Computed properties of ZrTiPt2Se6Te2 (Cm)

ZrTiPt2Se6Te2 was derived from ZrPtSe3Te (P3m1; itself made from PtSe2 by substitution) by replacing 50% of the Zr by Ti in an ordered pattern.

Structure relaxed by r2SCAN+D3(BJ) in the program VASP. Also run on that structure: BEEF-vdW (VASP). Relaxed separately: rev-vdW-DF2 (Quantum ESPRESSO).

Computing times, on virtual CPUs of a shared Intel Xeon server
Method | k-points | One run
r2SCAN+D3(BJ) (VASP) | 8×8×8 | not given
r2SCAN+D3(BJ) (GPAW) | 8×8×8 | 62 min on 8 CPUs
rev-vdW-DF2 (Quantum ESPRESSO) | 8×8×8 | not given
BEEF-vdW (VASP) | 8×8×8 | not given
One run is the wall time to compute the 12-atom cell from scratch, at fixed geometry with those k-points, plus any analysis of its bands, orbitals and charges, which differs between methods.

BEEF-vdW is a GGA with nonlocal correlation for dispersion forces, fitted with surface chemistry in mind. The density of states is a broadened average over interpolated bands, and can be 20% or more from the value at the Fermi level itself.

The crystal is monoclinic (Cm). Its primitive cell in POSCAR format:
ZrTiPt2Se6Te2
1.0
-3.7747 0 0
0 6.5419 -0.0071
1.8874 -3.259 -11.5779
Se Ti Zr Te Pt
6 1 1 2 2
Direct
0.3163 0.9708 0.6325
0.8185 0.4966 0.637
0.9382 0.2714 0.8764
0.4387 0.7734 0.8774
0.6868 0.0092 0.3735
0.1887 0.5329 0.3774
0.753 0.7524 0.506
0.2529 0.2529 0.5059
0.0578 0.7236 0.1155
0.5583 0.2255 0.1165
0.9957 0.9963 0.9914
0.4952 0.4951 0.9905

Property | r2SCAN+D3(BJ) | rev-vdW-DF2 | BEEF-vdW
Formation energy (eV/atom) | −0.904 | −0.761 | n/a
Volume per atom (Å³) | 23.83 | 23.68 | n/a
Density of states within 0.4 eV of E_F (states/eV per atom) | 0.32 | 0.41 | 0.38

It has no band gap in r2SCAN+D3(BJ), and the states at the Fermi level are mainly Ti d and Se p.